TiMoW2Fe8 (P3m1)

TiMoW2Fe8 was modelled from TiMo3Fe8 (P3m1; itself made from Fe2Mo by substitution) by replacing 66.7% of the Mo by W in an ordered pattern.

VASP relaxed the cell in LDA, with PBE PAW potentials (Ti_sv, Fe, Mo_sv, W_sv), a 450 eV cutoff, Gaussian smearing of 0.1 eV. A copy was also relaxed with the machine-learned potential PET-OMat-S.

Computing times, on virtual CPUs of a shared server
Method | k-points | One run
LDA (VASP) | 8×8×4 | 1.7 min on 8 CPUs
PET-OMat-S | n/a | under 1 s on 1 CPU
One run is the wall time to compute the 12-atom cell from scratch, at fixed geometry with those k-points, plus any analysis of its bands, orbitals and charges, which differs between methods.

The density of states is a broadened average over interpolated bands, and can be 20% or more from the value at the Fermi level itself. The properties listed below are for a state with no moment on Fe. The k-mesh alone can make changes of about 3% in the density of states, so its trend here is hardly resolved.

The crystal is trigonal (P3m1). Its primitive cell in POSCAR format:
TiMoW2Fe8
1.0
0 2.3008 -3.9852
0 2.3008 3.9852
7.4701 0 0
Ti Fe W Mo
1 8 2 1
Direct
0 0 0.4364
0.3333 0.6667 0.4981
0.3333 0.6667 0.9999
0.5054 0.0108 0.2503
0.1616 0.8384 0.7494
0.9892 0.4946 0.2503
0.1616 0.3232 0.7494
0.5054 0.4946 0.2503
0.6768 0.8384 0.7494
0.6667 0.3333 0.5696
0 0 0.0651
0.6667 0.3333 0.9318

Formation energy (eV/atom): LDA gives −0.241, PET-OMat-S gives −0.078
Volume per atom (Å³): LDA gives 11.42, PET-OMat-S gives 12.24
Bulk modulus (GPa): PET-OMat-S gives 170
Density of states within 0.4 eV of E_F (states/eV per atom): LDA gives 1.38

It has no band gap in LDA, and the states at the Fermi level are mainly Fe d. The force field EAM disagrees on the bulk modulus, giving 218 GPa.

At 0 K, PET-OMat-S finds no imaginary vibration in a supercell of 48 atoms.